Relaxed structures: LaRh6Ge3As

In LaRh6Ge3As, one Ge atom in 9 was replaced by Al or Ga. All runs used one cell of 33 atoms, in which the atoms and the lattice relaxed.

LaRh6Ge3As (P-6m2), relaxed in r2SCAN:
{"group": "P-6m2", "cell": {"a": 7.169, "c": 3.9}, "sites": [["As", "1e", "2/3", "1/3", 0], ["Ge", "3k", 0.1988, 0.3977, 0.5], ["La", "1a", 0, 0, 0], ["Rh", "3j", 0.0637, 0.5318, 0], ["Rh", "3k", 0.4031, 0.2015, 0.5]]}

LaRh6Ge3As (P-6m2), relaxed in PBEsol:
{"group": "P-6m2", "cell": {"a": 7.131, "c": 3.872}, "sites": [["As", "1c", "1/3", "2/3", 0], ["Ge", "3k", 0.3969, 0.1984, 0.5], ["La", "1a", 0, 0, 0], ["Rh", "3j", 0.532, 0.064, 0], ["Rh", "3k", 0.2018, 0.4036, 0.5]]}

LaRh6Ge3As (P-6m2), relaxed in r2SCAN+rVV10+SOC:
{"group": "P-6m2", "cell": {"a": 7.146, "c": 3.887}, "sites": [["As", "1c", "1/3", "2/3", 0], ["Ge", "3k", 0.3976, 0.1988, 0.5], ["La", "1a", 0, 0, 0], ["Rh", "3j", 0.5318, 0.0637, 0], ["Rh", "3k", 0.2015, 0.4031, 0.5]]}

LaRh6Ge3As (P-6m2), relaxed in HSEsol:
{"group": "P-6m2", "cell": {"a": 7.087, "c": 3.843}, "sites": [["As", "1e", "2/3", "1/3", 0], ["Ge", "3k", 0.1992, 0.3984, 0.5], ["La", "1a", 0, 0, 0], ["Rh", "3j", 0.0625, 0.5313, 0], ["Rh", "3k", 0.4036, 0.2018, 0.5]]}

LaRh6Ge3As (P-6m2), relaxed in HSE06:
{"group": "P-6m2", "cell": {"a": 7.142, "c": 3.872}, "sites": [["As", "1c", "1/3", "2/3", 0], ["Ge", "3k", 0.3984, 0.1992, 0.5], ["La", "1a", 0, 0, 0], ["Rh", "3j", 0.5312, 0.0624, 0], ["Rh", "3k", 0.2016, 0.4033, 0.5]]}

Al substituting for Ge in LaRh6Ge3As (P-6m2), 1 in 9, relaxed in r2SCAN:
33
Lattice="-3.5736 6.2033 3.9049 -3.5854 -6.2101 3.9049 7.159 0.0068 3.9049" pbc="T T T"
Rh -1.448 -3.3 3.9
La 0.007 -0.004 3.905
Rh -3.575 0.387 3.904
Rh 3.576 0.387 3.921
Rh -2.123 2.902 3.906
Rh 2.134 2.904 3.91
Rh -1.4 4.959 5.843
Ge -1.426 -4.98 5.855
Al 1.362 -4.927 5.857
Rh -3.574 -3.711 5.86
Rh 3.572 -3.701 5.855
Ge 0.014 -2.485 5.86
Rh -4.993 -1.257 5.857
Rh -2.158 -1.26 5.855
Rh 2.164 -1.26 5.871
Rh 4.998 -1.239 5.859
Ge -5.026 1.232 5.851
Ge -2.139 1.232 5.858
Ge 2.134 1.232 5.865
Ge 5.022 1.243 5.856
Rh -0.002 2.494 5.856
Ge -3.573 3.739 5.85
Ge 3.579 3.743 5.864
Rh 1.418 4.961 5.859
La 3.568 -6.19 7.8
Rh 1.449 -3.305 7.828
As -3.572 -2.066 7.811
As 3.577 -2.077 7.809
La -0.015 -0.002 7.819
Rh -3.573 0.391 7.791
Rh -2.12 2.913 7.793
Rh 2.136 2.907 7.81
As 0.006 4.137 7.81

Al substituting for Ge in LaRh6Ge3As (P-6m2), 1 in 9, relaxed in PBEsol:
33
Lattice="-3.5568 6.1724 3.8756 -3.5671 -6.1784 3.8758 7.1239 0.0059 3.8756" pbc="T T T"
Rh -1.44 -3.284 3.872
As 3.561 -2.056 3.876
La 0.006 -0.004 3.876
Rh -3.557 0.388 3.875
Rh 3.556 0.388 3.892
Rh -2.114 2.886 3.876
Rh 2.124 2.889 3.88
Ge -1.425 -4.955 5.812
Al 1.372 -4.911 5.814
Rh -3.557 -3.689 5.816
Rh 3.557 -3.679 5.811
Ge 0.012 -2.467 5.815
Rh -4.966 -1.252 5.814
Rh -2.151 -1.254 5.811
Rh 2.155 -1.254 5.826
Rh 4.971 -1.235 5.814
Ge -5.005 1.224 5.808
Ge -2.124 1.224 5.816
Ge 2.12 1.224 5.82
Ge 5.002 1.234 5.811
Rh -0.002 2.485 5.813
Ge -3.557 3.725 5.807
Ge 3.562 3.729 5.819
Rh -1.393 4.932 5.801
Rh 1.408 4.932 5.816
La 3.556 -6.162 7.745
As 3.559 -2.065 7.75
Rh -3.56 0.391 7.734
Rh -2.115 2.899 7.735
Rh 1.438 -3.285 7.769
As -3.556 -2.056 7.753
La -0.009 -0.005 7.758
Rh 2.127 2.891 7.751

Al substituting for Ge in LaRh6Ge3As (P-6m2), 1 in 9, relaxed in r2SCAN+rVV10+SOC:
33
Lattice="-3.5619 6.1833 3.8922 -3.5739 -6.1901 3.8921 7.1358 0.0069 3.8922" pbc="T T T"
Rh -1.443 -3.29 3.887
La 0.008 -0.004 3.892
Rh -3.563 0.386 3.892
Rh 3.564 0.386 3.909
Rh -2.116 2.892 3.892
Rh 2.128 2.894 3.897
Ge -1.422 -4.963 5.836
Al 1.36 -4.912 5.838
Rh -3.562 -3.699 5.841
Rh 3.56 -3.689 5.836
Ge 0.013 -2.476 5.84
Rh -4.977 -1.253 5.838
Rh -2.152 -1.256 5.835
Rh 4.981 -1.235 5.84
Ge -5.01 1.228 5.832
Ge -2.132 1.228 5.839
Ge 2.127 1.227 5.846
Ge 5.006 1.239 5.837
Rh -0.001 2.487 5.837
Ge -3.561 3.728 5.831
Ge 3.568 3.732 5.844
Rh -1.396 4.943 5.825
Rh 1.413 4.944 5.84
Rh 2.157 -1.256 5.852
La 3.557 -6.17 7.775
Rh 1.443 -3.294 7.803
As -3.561 -2.059 7.785
As 3.565 -2.07 7.784
La -0.014 -0.002 7.794
Rh -3.562 0.39 7.766
Rh -2.114 2.903 7.768
Rh 2.129 2.897 7.784
As 0.006 4.124 7.784

Al substituting for Ge in LaRh6Ge3As (P-6m2), 1 in 9, relaxed in HSEsol:
33
Lattice="-3.5356 6.134 3.8465 -3.5445 -6.1392 3.8466 7.08 0.0051 3.8465" pbc="T T T"
Rh -1.438 -3.259 3.844
As 3.538 -2.043 3.847
La 0.006 -0.003 3.847
Rh -3.535 0.378 3.845
Rh -2.095 2.872 3.848
Rh 2.103 2.875 3.849
Rh 3.533 0.378 3.863
Ge -1.409 -4.919 5.769
Al 1.363 -4.88 5.77
Rh -3.536 -3.664 5.772
Rh 3.538 -3.656 5.767
Ge 0.011 -2.46 5.771
Rh -4.936 -1.243 5.77
Rh -2.139 -1.245 5.767
Rh 2.143 -1.248 5.784
Rh 4.94 -1.227 5.77
Ge -4.966 1.222 5.764
Ge -2.12 1.221 5.773
Ge 2.115 1.221 5.775
Ge 4.962 1.23 5.766
Rh -0.003 2.47 5.769
Ge -3.535 3.692 5.765
Ge 3.538 3.695 5.775
Rh -1.384 4.902 5.756
Rh 1.399 4.898 5.772
La 3.537 -6.125 7.688
Rh 1.434 -3.264 7.711
As 3.535 -2.055 7.691
As -3.533 -2.04 7.695
La -0.007 -0.006 7.699
Rh -3.537 0.384 7.675
Rh -2.096 2.885 7.677
Rh 2.106 2.876 7.693

Al substituting for Ge in LaRh6Ge3As (P-6m2), 1 in 9, relaxed in HSE06:
33
Lattice="-3.563 6.182 3.8751 -3.5723 -6.1875 3.8752 7.1353 0.0054 3.8751" pbc="T T T"
Rh -1.45 -3.283 3.872
As 3.566 -2.059 3.875
La 0.006 -0.003 3.875
Rh -3.563 0.38 3.874
Rh 3.562 0.38 3.89
Rh -2.11 2.895 3.876
Rh 2.118 2.898 3.878
Ge -1.419 -4.957 5.811
Al 1.371 -4.917 5.813
Rh -3.563 -3.695 5.815
Rh 3.565 -3.688 5.81
Ge 0.011 -2.48 5.814
Rh -4.976 -1.252 5.813
Rh -2.154 -1.254 5.81
Rh 2.158 -1.257 5.827
Rh 4.98 -1.236 5.813
Ge -5.004 1.232 5.807
Ge -2.137 1.231 5.816
Ge 2.132 1.23 5.818
Ge 5 1.24 5.809
Rh -0.003 2.487 5.812
Ge -3.563 3.72 5.808
Ge 3.566 3.723 5.818
Rh -1.396 4.942 5.799
Rh 1.413 4.939 5.815
La 3.563 -6.172 7.744
As 3.562 -2.071 7.748
Rh -3.562 0.387 7.733
Rh -2.111 2.907 7.735
Rh 1.447 -3.29 7.768
As -3.561 -2.055 7.752
La -0.008 -0.005 7.756
Rh 2.122 2.9 7.75

Ga substituting for Ge in LaRh6Ge3As (P-6m2), 1 in 9, relaxed in r2SCAN:
33
Lattice="-3.5734 6.2078 3.9018 -3.5893 -6.2169 3.9017 7.1628 0.0092 3.9018" pbc="T T T"
Rh -1.448 -3.3 3.9
As 3.577 -2.065 3.902
La 0.007 -0.004 3.902
Rh -3.576 0.387 3.902
Rh 3.569 0.388 3.923
Rh -2.123 2.903 3.901
Rh 2.134 2.904 3.903
Ge -1.428 -4.981 5.849
Ge -5.024 1.232 5.847
Ge -3.573 3.741 5.845
Rh -1.404 4.963 5.84
Ga 1.402 -4.954 5.853
Rh -3.579 -3.714 5.854
Rh 3.59 -3.689 5.851
Ge 0.011 -2.49 5.856
Rh -5 -1.258 5.853
Rh -2.162 -1.26 5.851
Rh 2.162 -1.256 5.865
Rh 5.002 -1.238 5.853
Ge -2.14 1.233 5.854
Ge 2.136 1.233 5.861
Ge 5.025 1.246 5.851
Rh 0 2.495 5.853
Ge 3.584 3.744 5.858
Rh 1.417 4.943 5.854
La 3.565 -6.191 7.794
Rh 1.444 -3.292 7.827
As -3.578 -2.07 7.804
As 3.577 -2.074 7.803
La -0.019 -0.001 7.813
Rh -3.59 0.387 7.78
Rh -2.125 2.923 7.782
Rh 2.14 2.909 7.804

Ga substituting for Ge in LaRh6Ge3As (P-6m2), 1 in 9, relaxed in PBEsol:
33
Lattice="-3.5555 6.1757 3.8733 -3.5705 -6.1843 3.8732 7.1261 0.0087 3.8733" pbc="T T T"
Rh -1.44 -3.284 3.872
As 3.559 -2.055 3.873
La 0.006 -0.003 3.873
Rh -3.557 0.387 3.874
Rh 3.55 0.388 3.893
Rh -2.114 2.887 3.873
Rh 2.124 2.889 3.875
Ge -1.425 -4.957 5.807
Ga 1.404 -4.934 5.81
Rh -3.561 -3.692 5.811
Rh 3.572 -3.668 5.808
Ge 0.01 -2.472 5.813
Rh -4.971 -1.253 5.81
Rh -2.153 -1.255 5.809
Rh 2.154 -1.25 5.821
Rh 4.973 -1.234 5.809
Ge -5.003 1.223 5.805
Ge -2.124 1.224 5.812
Ge 2.121 1.224 5.817
Ge 5.004 1.237 5.807
Rh -0.001 2.486 5.811
Ge -3.555 3.726 5.802
Ge 3.565 3.729 5.815
Rh -1.396 4.936 5.798
Rh 1.407 4.917 5.812
La 3.55 -6.161 7.737
As -3.56 -2.06 7.747
As 3.559 -2.063 7.746
Rh -3.573 0.386 7.725
Rh -2.117 2.908 7.727
Rh 2.13 2.893 7.747
Rh 1.435 -3.275 7.768
La -0.016 -0.002 7.756

Ga substituting for Ge in LaRh6Ge3As (P-6m2), 1 in 9, relaxed in r2SCAN+rVV10+SOC:
33
Lattice="-3.5617 6.1872 3.889 -3.5774 -6.1963 3.8889 7.1391 0.0091 3.889" pbc="T T T"
Rh -1.443 -3.289 3.887
As 3.566 -2.059 3.889
La 0.007 -0.004 3.889
Rh -3.564 0.386 3.89
Rh 3.557 0.388 3.91
Rh -2.117 2.893 3.888
Rh 2.127 2.894 3.891
Ge -1.424 -4.965 5.83
Ga 1.398 -4.938 5.833
Rh -3.567 -3.702 5.835
Rh 3.578 -3.678 5.832
Ge 0.01 -2.481 5.837
Rh -4.983 -1.254 5.833
Rh -2.155 -1.256 5.832
Rh 2.155 -1.252 5.846
Rh 4.985 -1.234 5.834
Ge -5.008 1.228 5.828
Ge -2.132 1.228 5.835
Ge 2.129 1.228 5.842
Ge 5.009 1.242 5.832
Rh 0 2.487 5.833
Ge -3.561 3.73 5.825
Ge 3.572 3.733 5.839
Rh -1.399 4.947 5.821
Rh 1.412 4.928 5.835
La 3.553 -6.171 7.768
Rh 1.439 -3.282 7.8
As -3.566 -2.063 7.778
As 3.565 -2.067 7.778
La -0.018 -0.001 7.788
Rh -3.577 0.386 7.756
Rh -2.119 2.913 7.757
Rh 2.133 2.899 7.778

Ga substituting for Ge in LaRh6Ge3As (P-6m2), 1 in 9, relaxed in HSEsol:
33
Lattice="-3.5333 6.1376 3.8443 -3.5486 -6.1463 3.8442 7.082 0.0088 3.8443" pbc="T T T"
Rh -1.437 -3.259 3.844
As 3.536 -2.042 3.844
La 0.006 -0.004 3.844
Rh -3.535 0.377 3.845
Rh -2.094 2.873 3.844
Rh 2.104 2.874 3.845
Rh 3.527 0.378 3.866
Ge -1.409 -4.922 5.764
Ga 1.388 -4.899 5.766
Rh -3.539 -3.668 5.768
Rh 3.552 -3.644 5.765
Ge 0.009 -2.465 5.769
Rh -4.941 -1.245 5.766
Rh -2.142 -1.247 5.765
Rh 2.14 -1.244 5.779
Rh 4.943 -1.226 5.766
Ge -4.964 1.221 5.761
Ge -2.12 1.221 5.769
Ge 2.117 1.222 5.773
Ge 4.965 1.234 5.764
Rh -0.001 2.47 5.767
Ge -3.533 3.694 5.759
Ge 3.543 3.697 5.772
Rh -1.386 4.906 5.754
Rh 1.399 4.883 5.768
La 3.529 -6.123 7.68
Rh 1.431 -3.252 7.712
As 3.536 -2.051 7.688
As -3.538 -2.045 7.689
La -0.014 -0.003 7.697
Rh -3.55 0.378 7.665
Rh -2.097 2.894 7.667
Rh 2.111 2.879 7.689

Ga substituting for Ge in LaRh6Ge3As (P-6m2), 1 in 9, relaxed in HSE06:
33
Lattice="-3.5609 6.1864 3.8735 -3.5771 -6.1957 3.8734 7.138 0.0094 3.8735" pbc="T T T"
Rh -1.45 -3.284 3.874
As 3.564 -2.058 3.873
La 0.006 -0.004 3.873
Rh -3.563 0.379 3.874
Rh 3.554 0.379 3.896
Rh -2.11 2.896 3.873
Rh 2.119 2.898 3.873
Ge -1.421 -4.961 5.807
Ga 1.398 -4.937 5.81
Rh -3.568 -3.699 5.811
Rh 3.581 -3.674 5.809
Ge 0.009 -2.485 5.813
Rh -4.982 -1.254 5.81
Rh -2.157 -1.256 5.809
Rh 2.155 -1.253 5.824
Rh 4.984 -1.234 5.81
Ge -5.002 1.231 5.805
Ge -2.137 1.231 5.813
Ge 2.134 1.232 5.817
Ge 5.003 1.244 5.807
Rh -0.001 2.487 5.81
Ge -3.56 3.722 5.803
Ge 3.571 3.726 5.816
Rh -1.398 4.946 5.797
Rh 1.412 4.922 5.812
La 3.557 -6.172 7.739
As -3.566 -2.061 7.748
As 3.563 -2.067 7.746
Rh -3.579 0.38 7.722
Rh -2.112 2.919 7.724
Rh 2.127 2.903 7.747
Rh 1.443 -3.277 7.772
La -0.014 -0.003 7.755
